Computed properties of Ca2Pt2CoNiP4 (C222)

This crystal was derived from CaPdNiP2 (I-4m2) by replacing 50% of the Ni by Co in an ordered pattern, then replacing Pd by Pt.

We optimised the atoms and lattice with plane-wave r2SCAN, keeping the symmetry. For comparison we relaxed it with the hybrid HSE06 and PBEsol.

Computing times, on virtual CPUs of a shared AMD EPYC server
Method | k-points | One run
r2SCAN | 7×7×6 | 3.3 min on 2 CPUs
PBEsol | 7×7×6 | 2.6 min on 1 CPU
r2SCAN+rVV10 | 7×7×6 | 2.4 min on 4 CPUs
HSE06 | 7×7×6 | 2.5 min on 12 CPUs
PBEsol+DMFT (w2dynamics) | 8×8×6 | not given
One run is the wall time to compute the 10-atom cell from scratch, at fixed geometry with those k-points, plus any analysis of its bands, orbitals and charges, which differs between methods. DMFT's k-points and times are for primitive cells, which can have fewer atoms, and one run covers its bands and all the iterations of its loop.

r2SCAN tends to overstate a metal's moments. The formation energy's elemental references include orthorhombic P. HSE06 tends to make a metal's bands too wide and its moments too large, so a GGA is often nearer to measurement. The density of states is a broadened average over interpolated bands, and can be 20% or more from the value at the Fermi level itself. Bulk Ca2Pt2CoNiP4 was computed with parallel spins. At its relaxed geometry under PBEsol, the lower of two antiparallel starts ends within 15 meV per magnetic atom, so the true order is left open. That test may not hold for r2SCAN, which finds much larger moments.

data_Ca2Pt2CoNiP4
_symmetry_space_group_name_H-M 'C222'
_symmetry_Int_Tables_number 21
_cell_length_a 5.682
_cell_length_b 9.601
_cell_length_c 5.687
_cell_angle_alpha 90
_cell_angle_beta 90
_cell_angle_gamma 90
loop_
_atom_site_label
_atom_site_fract_x
_atom_site_fract_y
_atom_site_fract_z
P1 0.2487 0.1326 0.2485
Ca1 0.25 0.25 0.75
Co1 0 0 0
Ni1 0 0.5 0.5
Pt1 0 0.5 0
Pt2 0 0 0.5

Property | r2SCAN | HSE06 | PBEsol
Formation energy (eV/atom) | −0.852 | −0.884 | −0.850
Spin moment per atom (μB) | 0.18 | 0.20 | 0.12
Volume per atom (Å³) | 15.51 | 15.60 | 15.13
Bulk modulus (GPa) | n/a | n/a | 132
Density of states at E_F (states/eV per atom) | 0.40 | 0.25 | 0.53
Shear modulus (GPa) | n/a | n/a | 58

It has no band gap in r2SCAN. It has none in HSE06 either. Dynamical mean-field theory (PBEsol+DMFT in w2dynamics; U = 7.3 eV and J = 0.88 eV on Co d; U = 8.5 eV and J = 0.93 eV on Ni d; a static U of 2 eV on P p) describes the paramagnet at 600 K. Such results depend on U and J, and some true Mott insulators stay metals. The paramagnet is a metal whose quasiparticles are damped, so its mass enhancement is rough. It has a mass enhancement of 1.9 and unscreened d moments of up to 0.7 μB.

At 0 K, r2SCAN finds no imaginary vibration at the zone centre.